Relaxed structures: Hf2Zr2CN3

In Hf2Zr2CN3, every Zr atom was replaced by Ti or Ta. Each began in the structure of Hf2Zr2CN3, and the atoms and the lattice relaxed within its symmetry.

Hf2Zr2CN3 (P4mm), relaxed in PBEsol (our DFT code):
{"group": "P4mm", "cell": {"a": 3.223, "c": 9.119}, "sites": [["C", "1b", 0.5, 0.5, 0.0025], ["Hf", "1a", 0, 0, 0.5013], ["Hf", "1b", 0.5, 0.5, 0.247], ["N", "1a", 0, 0, 0.2555], ["N", "1a", 0, 0, 0.7453], ["N", "1b", 0.5, 0.5, 0.4969], ["Zr", "1a", 0, 0, 0.999], ["Zr", "1b", 0.5, 0.5, 0.7523]]}

Hf2Zr2CN3 (P4mm), relaxed in vdW-DF3-opt2 (Quantum ESPRESSO):
{"group": "P4mm", "cell": {"a": 3.238, "c": 9.163}, "sites": [["C", "1b", 0.5, 0.5, 0.0028], ["Hf", "1a", 0, 0, 0.5014], ["Hf", "1b", 0.5, 0.5, 0.2466], ["N", "1a", 0, 0, 0.256], ["N", "1a", 0, 0, 0.7448], ["N", "1b", 0.5, 0.5, 0.4967], ["Zr", "1a", 0, 0, 0.9989], ["Zr", "1b", 0.5, 0.5, 0.7527]]}

Hf2Zr2CN3 (P4mm), relaxed in BLYP (VASP):
{"group": "P4mm", "cell": {"a": 3.287, "c": 9.306}, "sites": [["C", "1b", 0.5, 0.5, 0.0032], ["Hf", "1a", 0, 0, 0.5015], ["Hf", "1b", 0.5, 0.5, 0.2456], ["N", "1a", 0, 0, 0.2568], ["N", "1a", 0, 0, 0.7438], ["N", "1b", 0.5, 0.5, 0.4964], ["Zr", "1a", 0, 0, 0.9988], ["Zr", "1b", 0.5, 0.5, 0.7539]]}

Hf2Zr2CN3 (P4mm), relaxed in revTPSS (VASP):
{"group": "P4mm", "cell": {"a": 3.236, "c": 9.156}, "sites": [["C", "1b", 0.5, 0.5, 0.0031], ["Hf", "1a", 0, 0, 0.501], ["Hf", "1b", 0.5, 0.5, 0.247], ["N", "1a", 0, 0, 0.2562], ["N", "1a", 0, 0, 0.7445], ["N", "1b", 0.5, 0.5, 0.4964], ["Zr", "1a", 0, 0, 0.9994], ["Zr", "1b", 0.5, 0.5, 0.7524]]}

Hf2Zr2CN3 (P4mm), relaxed in HSE06 (our DFT code):
{"group": "P4mm", "cell": {"a": 3.24, "c": 9.139}, "sites": [["C", "1b", 0.5, 0.5, 0.0035], ["Hf", "1a", 0, 0, 0.5035], ["Hf", "1b", 0.5, 0.5, 0.2435], ["N", "1a", 0, 0, 0.2587], ["N", "1a", 0, 0, 0.7425], ["N", "1b", 0.5, 0.5, 0.4961], ["Zr", "1a", 0, 0, 0.9967], ["Zr", "1b", 0.5, 0.5, 0.7555]]}

Hf2Zr2CN3 (P4mm), relaxed in optB88-vdW (SIESTA):
{"group": "P4mm", "cell": {"a": 3.257, "c": 9.216}, "sites": [["C", "1b", 0.5, 0.5, 0.0029], ["Hf", "1a", 0, 0, 0.5014], ["Hf", "1b", 0.5, 0.5, 0.2459], ["N", "1a", 0, 0, 0.2563], ["N", "1a", 0, 0, 0.7444], ["N", "1b", 0.5, 0.5, 0.4966], ["Zr", "1a", 0, 0, 0.9989], ["Zr", "1b", 0.5, 0.5, 0.7535]]}

Hf2Ti2CN3 (P4mm), relaxed in PBEsol (our DFT code):
{"group": "P4mm", "cell": {"a": 3.106, "c": 8.831}, "sites": [["C", "1b", 0.5, 0.5, 0.992], ["Hf", "1a", 0, 0, 0.5118], ["Hf", "1b", 0.5, 0.5, 0.2384], ["N", "1a", 0, 0, 0.2504], ["N", "1a", 0, 0, 0.7552], ["N", "1b", 0.5, 0.5, 0.5039], ["Ti", "1a", 0, 0, 0.9879], ["Ti", "1b", 0.5, 0.5, 0.7604]]}

Hf2Ti2CN3 (P4mm), relaxed in vdW-DF3-opt2 (Quantum ESPRESSO):
{"group": "P4mm", "cell": {"a": 3.12, "c": 8.881}, "sites": [["C", "1b", 0.5, 0.5, 0.9924], ["Hf", "1a", 0, 0, 0.5126], ["Hf", "1b", 0.5, 0.5, 0.2374], ["N", "1a", 0, 0, 0.2516], ["N", "1a", 0, 0, 0.7546], ["N", "1b", 0.5, 0.5, 0.5032], ["Ti", "1a", 0, 0, 0.9872], ["Ti", "1b", 0.5, 0.5, 0.761]]}

Hf2Ti2CN3 (P4mm), relaxed in BLYP (VASP):
{"group": "P4mm", "cell": {"a": 3.164, "c": 9.073}, "sites": [["C", "1b", 0.5, 0.5, 0.9932], ["Hf", "1a", 0, 0, 0.515], ["Hf", "1b", 0.5, 0.5, 0.2341], ["N", "1a", 0, 0, 0.2545], ["N", "1a", 0, 0, 0.7529], ["N", "1b", 0.5, 0.5, 0.5024], ["Ti", "1a", 0, 0, 0.9837], ["Ti", "1b", 0.5, 0.5, 0.7642]]}

Hf2Ti2CN3 (P4mm), relaxed in revTPSS (VASP):
{"group": "P4mm", "cell": {"a": 3.118, "c": 8.869}, "sites": [["C", "1b", 0.5, 0.5, 0.9932], ["Hf", "1a", 0, 0, 0.5109], ["Hf", "1b", 0.5, 0.5, 0.239], ["N", "1a", 0, 0, 0.2509], ["N", "1a", 0, 0, 0.7538], ["N", "1b", 0.5, 0.5, 0.5031], ["Ti", "1a", 0, 0, 0.9893], ["Ti", "1b", 0.5, 0.5, 0.7599]]}

Hf2Ti2CN3 (P4mm), relaxed in HSE06 (our DFT code):
{"group": "P4mm", "cell": {"a": 3.118, "c": 8.876}, "sites": [["C", "1b", 0.5, 0.5, 0.9917], ["Hf", "1a", 0, 0, 0.5151], ["Hf", "1b", 0.5, 0.5, 0.235], ["N", "1a", 0, 0, 0.2537], ["N", "1a", 0, 0, 0.7545], ["N", "1b", 0.5, 0.5, 0.503], ["Ti", "1a", 0, 0, 0.9844], ["Ti", "1b", 0.5, 0.5, 0.7626]]}

Hf2Ti2CN3 (P4mm), relaxed in optB88-vdW (SIESTA):
{"group": "P4mm", "cell": {"a": 3.139, "c": 8.953}, "sites": [["C", "1b", 0.5, 0.5, 0.9928], ["Hf", "1a", 0, 0, 0.5131], ["Hf", "1b", 0.5, 0.5, 0.2363], ["N", "1a", 0, 0, 0.2527], ["N", "1a", 0, 0, 0.7538], ["N", "1b", 0.5, 0.5, 0.5028], ["Ti", "1a", 0, 0, 0.9864], ["Ti", "1b", 0.5, 0.5, 0.7621]]}

Hf2Ta2CN3 (P4mm), unstable to distortion according to a learned potential, relaxed in PBEsol (our DFT code):
{"group": "P4mm", "cell": {"a": 3.144, "c": 8.96}, "sites": [["C", "1b", 0.5, 0.5, 0.9985], ["Hf", "1a", 0, 0, 0.5038], ["Hf", "1b", 0.5, 0.5, 0.2448], ["N", "1a", 0, 0, 0.2494], ["N", "1a", 0, 0, 0.7514], ["N", "1b", 0.5, 0.5, 0.5008], ["Ta", "1a", 0, 0, 0.9949], ["Ta", "1b", 0.5, 0.5, 0.7564]]}

Hf2Ta2CN3 (P4mm), unstable to distortion according to a learned potential, relaxed in vdW-DF3-opt2 (Quantum ESPRESSO):
{"group": "P4mm", "cell": {"a": 3.158, "c": 9.006}, "sites": [["C", "1b", 0.5, 0.5, 0.9987], ["Hf", "1a", 0, 0, 0.5039], ["Hf", "1b", 0.5, 0.5, 0.2444], ["N", "1a", 0, 0, 0.2498], ["N", "1a", 0, 0, 0.751], ["N", "1b", 0.5, 0.5, 0.5006], ["Ta", "1a", 0, 0, 0.9945], ["Ta", "1b", 0.5, 0.5, 0.757]]}

Hf2Ta2CN3 (P4mm), unstable to distortion according to a learned potential, relaxed in BLYP (VASP):
{"group": "P4mm", "cell": {"a": 3.207, "c": 9.17}, "sites": [["C", "1b", 0.5, 0.5, 0.9993], ["Hf", "1a", 0, 0, 0.5042], ["Hf", "1b", 0.5, 0.5, 0.2431], ["N", "1a", 0, 0, 0.2507], ["N", "1a", 0, 0, 0.75], ["N", "1b", 0.5, 0.5, 0.5], ["Ta", "1a", 0, 0, 0.9933], ["Ta", "1b", 0.5, 0.5, 0.7594]]}

Hf2Ta2CN3 (P4mm), unstable to distortion according to a learned potential, relaxed in revTPSS (VASP):
{"group": "P4mm", "cell": {"a": 3.153, "c": 8.993}, "sites": [["C", "1b", 0.5, 0.5, 0.999], ["Hf", "1a", 0, 0, 0.5037], ["Hf", "1b", 0.5, 0.5, 0.2446], ["N", "1a", 0, 0, 0.2501], ["N", "1a", 0, 0, 0.7506], ["N", "1b", 0.5, 0.5, 0.5002], ["Ta", "1a", 0, 0, 0.9947], ["Ta", "1b", 0.5, 0.5, 0.7571]]}

Hf2Ta2CN3 (P4mm), unstable to distortion according to a learned potential, relaxed in HSE06 (our DFT code):
{"group": "P4mm", "cell": {"a": 3.152, "c": 8.99}, "sites": [["C", "1b", 0.5, 0.5, 0.9984], ["Hf", "1a", 0, 0, 0.5034], ["Hf", "1b", 0.5, 0.5, 0.2447], ["N", "1a", 0, 0, 0.2486], ["N", "1a", 0, 0, 0.7516], ["N", "1b", 0.5, 0.5, 0.5016], ["Ta", "1a", 0, 0, 0.9947], ["Ta", "1b", 0.5, 0.5, 0.7569]]}

Hf2Ta2CN3 (P4mm), unstable to distortion according to a learned potential, relaxed in optB88-vdW (SIESTA):
{"group": "P4mm", "cell": {"a": 3.178, "c": 9.062}, "sites": [["C", "1b", 0.5, 0.5, 0.9988], ["Hf", "1a", 0, 0, 0.504], ["Hf", "1b", 0.5, 0.5, 0.2436], ["N", "1a", 0, 0, 0.2499], ["N", "1a", 0, 0, 0.7507], ["N", "1b", 0.5, 0.5, 0.5006], ["Ta", "1a", 0, 0, 0.9942], ["Ta", "1b", 0.5, 0.5, 0.7582]]}

Hf2Ta2CN3 (P4mm), held on the lattice of Hf2Zr2CN3, relaxed in r2SCAN (our DFT code):
{"group": "P4mm", "cell": {"a": 3.245, "c": 9.181}, "sites": [["C", "1b", 0.5, 0.5, 0.999], ["Hf", "1a", 0, 0, 0.5057], ["Hf", "1b", 0.5, 0.5, 0.2412], ["N", "1a", 0, 0, 0.2509], ["N", "1a", 0, 0, 0.7502], ["N", "1b", 0.5, 0.5, 0.5011], ["Ta", "1a", 0, 0, 0.9904], ["Ta", "1b", 0.5, 0.5, 0.7614]]}

Hf2Ta2CN3 (P4mm), held on the lattice of Hf2Zr2CN3, relaxed in PBEsol (our DFT code):
{"group": "P4mm", "cell": {"a": 3.223, "c": 9.119}, "sites": [["C", "1b", 0.5, 0.5, 0.9982], ["Hf", "1a", 0, 0, 0.5049], ["Hf", "1b", 0.5, 0.5, 0.243], ["N", "1a", 0, 0, 0.2495], ["N", "1a", 0, 0, 0.7516], ["N", "1b", 0.5, 0.5, 0.5012], ["Ta", "1a", 0, 0, 0.9931], ["Ta", "1b", 0.5, 0.5, 0.7585]]}

Hf2Ta2CN3 (P4mm), held on the lattice of Hf2Zr2CN3, relaxed in vdW-DF3-opt2 (Quantum ESPRESSO):
{"group": "P4mm", "cell": {"a": 3.238, "c": 9.163}, "sites": [["C", "1b", 0.5, 0.5, 0.9985], ["Hf", "1a", 0, 0, 0.505], ["Hf", "1b", 0.5, 0.5, 0.2427], ["N", "1a", 0, 0, 0.25], ["N", "1a", 0, 0, 0.7511], ["N", "1b", 0.5, 0.5, 0.5009], ["Ta", "1a", 0, 0, 0.9927], ["Ta", "1b", 0.5, 0.5, 0.7591]]}

Hf2Ta2CN3 (P4mm), held on the lattice of Hf2Zr2CN3, relaxed in BLYP (VASP):
{"group": "P4mm", "cell": {"a": 3.287, "c": 9.306}, "sites": [["C", "1b", 0.5, 0.5, 0.9991], ["Hf", "1a", 0, 0, 0.5051], ["Hf", "1b", 0.5, 0.5, 0.2413], ["N", "1a", 0, 0, 0.251], ["N", "1a", 0, 0, 0.75], ["N", "1b", 0.5, 0.5, 0.5003], ["Ta", "1a", 0, 0, 0.9917], ["Ta", "1b", 0.5, 0.5, 0.7615]]}

Hf2Ta2CN3 (P4mm), held on the lattice of Hf2Zr2CN3, relaxed in revTPSS (VASP):
{"group": "P4mm", "cell": {"a": 3.236, "c": 9.155}, "sites": [["C", "1b", 0.5, 0.5, 0.9988], ["Hf", "1a", 0, 0, 0.5047], ["Hf", "1b", 0.5, 0.5, 0.2428], ["N", "1a", 0, 0, 0.2503], ["N", "1a", 0, 0, 0.7507], ["N", "1b", 0.5, 0.5, 0.5005], ["Ta", "1a", 0, 0, 0.9929], ["Ta", "1b", 0.5, 0.5, 0.7593]]}

Hf2Ta2CN3 (P4mm), held on the lattice of Hf2Zr2CN3, relaxed in HSE06 (our DFT code):
{"group": "P4mm", "cell": {"a": 3.24, "c": 9.134}, "sites": [["C", "1b", 0.5, 0.5, 0.9981], ["Hf", "1a", 0, 0, 0.5052], ["Hf", "1b", 0.5, 0.5, 0.2424], ["N", "1a", 0, 0, 0.2492], ["N", "1a", 0, 0, 0.7514], ["N", "1b", 0.5, 0.5, 0.5019], ["Ta", "1a", 0, 0, 0.9922], ["Ta", "1b", 0.5, 0.5, 0.7595]]}

Hf2Ta2CN3 (P4mm), held on the lattice of Hf2Zr2CN3, relaxed in optB88-vdW (SIESTA):
{"group": "P4mm", "cell": {"a": 3.257, "c": 9.216}, "sites": [["C", "1b", 0.5, 0.5, 0.9986], ["Hf", "1a", 0, 0, 0.5048], ["Hf", "1b", 0.5, 0.5, 0.2419], ["N", "1a", 0, 0, 0.2503], ["N", "1a", 0, 0, 0.7505], ["N", "1b", 0.5, 0.5, 0.5007], ["Ta", "1a", 0, 0, 0.9926], ["Ta", "1b", 0.5, 0.5, 0.7606]]}
